Relaxed structures: LiZrS2

In LiZrS2, every Li atom was replaced by Na or Ag. Each began in the structure of LiZrS2, and the atoms and the lattice relaxed within its symmetry.

LiZrS2 (R3m), relaxed in PBE:
{"group": "R3m", "cell": {"a": 3.583, "c": 19.712}, "sites": [["Li", "3a", 0, 0, 0.8331], ["S", "3a", 0, 0, 0.4163], ["S", "3a", 0, 0, 0.5885], ["Zr", "3a", 0, 0, 0.0021]]}

AgZrS2 (R3m), held on the lattice of LiZrS2, relaxed in PBE:
{"group": "R3m", "cell": {"a": 3.583, "c": 19.712}, "sites": [["Ag", "3a", 0, 0, 0.1622], ["S", "3a", 0, 0, 0.41], ["S", "3a", 0, 0, 0.5877], ["Zr", "3a", 0, 0, 0]]}
